Crystal record: RhMn3O6 (P21/c)

The starting structure is that of Cd3TeO6 (P21/c), with Cd replaced by Mn, and Te replaced by Rh.

Method
VASP relaxed the atoms and the lattice in PBE+U, with PBE PAW potentials (O, Mn_pv, Rh_pv), a 520 eV cutoff, Gaussian smearing of 0.05 eV, U = 3.9 eV on Mn d and 5×4×3 k-points along the computed cell's own vectors. r2SCAN was run once at that geometry, with no U, from the same starting spins. The spins are collinear and spin–orbit coupling is left out, so no moment has an orbital part. An atom's moment is the part within a sphere round it, so the atoms' moments needn't add up to the cell's. In a test, such moments on V to Ni lay typically 0.2 to 0.4 μB from measured ordered moments. In a test, a search of spin orders like the one below ended with antiparallel spins for three in four known antiferromagnets, and with parallel ones for seven in eight ferromagnets.

Computing times, on virtual CPUs of a shared server
Method | k-points | Work | Runs | Total CPU time
PBE+U (VASP) | 5×4×3 | 1 cell of 20 atoms, relaxed | 7 | 2.5 h
r2SCAN (VASP) | 5×4×3 | 1 cell of 20 atoms, fixed geometry | 1 | 42 min
A total includes any relaxation, mostly from another method's geometry, and further runs for band edges, spin states, other properties or references, whose cells and meshes can differ.

In a metal, r2SCAN tends to overstate moments. The PBE+U formation energy is against the pure elements, each relaxed by the same method but with no U on Mn. It includes the fitted corrections of Wang et al. (2021) that the Materials Project uses: −0.687 eV for each O and −1.668 eV for each Mn. In a test on known compounds, such values lay typically 0.05 eV per atom from measured enthalpies, and over 0.18 in one case of ten. It doesn't show whether the crystal is stable against other compounds.

Structure
The crystal is monoclinic (P21/c). Its 20-atom cell in fractional coordinates:
a, b, c = 5.088, 5.243, 9.497 Å; α, β, γ = 90°, 121.98°, 90°
O 0.3037 0.8008 0.6033
O 0.6963 0.3008 0.8967
O 0.6963 0.1992 0.3967
O 0.3037 0.6992 0.1033
O 0.615 0.686 0.4471
O 0.385 0.186 0.0529
O 0.385 0.314 0.5529
O 0.615 0.814 0.9471
O 0.9258 0.897 0.7772
O 0.0742 0.397 0.7228
O 0.0742 0.103 0.2228
O 0.9258 0.603 0.2772
Mn 0.2959 0.4416 0.2831
Mn 0.7041 0.9416 0.2169
Mn 0.7041 0.5584 0.7169
Mn 0.2959 0.0584 0.7831
Mn 0.5 0.5 0
Mn 0.5 0 0.5
Rh 0 0.5 0.5
Rh 0 0 0

Spin moments in μB, in the same order of atoms:
PBE+U: −0.07 −0.07 −0.07 −0.07 −0.05 −0.05 −0.05 −0.05 −0.11 −0.11 −0.11 −0.11 4.22 4.22 4.22 4.22 3.98 3.98 −0.32 −0.32
r2SCAN: −0.01 −0.01 −0.01 −0.01 0.02 0.02 0.02 0.02 −0.04 −0.04 −0.04 −0.04 3.99 3.99 3.99 3.99 3.80 3.80 −0.14 −0.14

Results
Property | Method and value
Net spin moment of the 20-atom cell | PBE+U gives 24.00 μB, r2SCAN gives 24.00 μB
Formation energy | PBE+U gives −1.731 eV/atom
Volume | PBE+U gives 10.75 Å³ per atom

In PBE+U the state given has parallel spins, and no gap or one of under 0.1 eV. Its spins started with sizes of 5 μB on Mn and 1 μB on Rh. The crystal was first relaxed from a start with parallel spins, and two other patterns of signs were then tried at that geometry. The first state is the one given. The nearest other had antiparallel spins that don't cancel, with a net moment of 8.00 μB for this cell, and lay 32 meV per atom of Mn above it. An order that wasn't tried may lie lower. The relaxation kept the symmetry of the atoms and their starting spins. Any distortions of under 0.02 Å were then averaged out.